Hexagonal LaAgO3 from first principles

LaAgO3 was built from YAgO3 (P63cm) by replacing Y by La.

Method
PBE: plane-wave DFT (VASP), gave the structure
r2SCAN+rVV10: meta-GGA DFT (VASP), relaxed for itself

Computing times, on virtual CPUs of a shared server
Method | k-points | One run
PBE (VASP) | 4×4×2 | 5 min on 8 CPUs
r2SCAN+rVV10 (VASP) | 4×4×2 | 7.2 min on 16 CPUs
One run is the wall time to compute the 30-atom cell from scratch, at fixed geometry with those k-points, plus any analysis of its bands, orbitals and charges, which differs between methods.

A machine-learned potential finds that this structure, once disturbed, distorts and gains at least 30 meV per atom.

Structure
Hexagonal, P63cm (No. 185), with a = 6.865 Å, c = 11.538 Å
O 4b (1/3, 2/3, 0.0096), 2a (0, 0, 0.4899), 6c (0, 0.6570, 0.3295), 6c (0, 0.3238, 0.1736)
La 4b (1/3, 2/3, 0.2441), 2a (0, 0, 0.2638)
Ag 6c (0, 0.3335, 0.0016)

La has 8 O at 2.45 to 3.16 Å; Ag has 5 O at 1.99 to 2.29 Å.

Stability
The machine-learned potential MACE-MPA-0 relaxes the crystal into a higher symmetry, or very nearly so.

Properties
Property | Method and value
Formation energy (eV/atom) | PBE gives −1.766
Volume per atom (Å³) | PBE gives 15.70, r2SCAN+rVV10 gives 15.22

It has no band gap in PBE.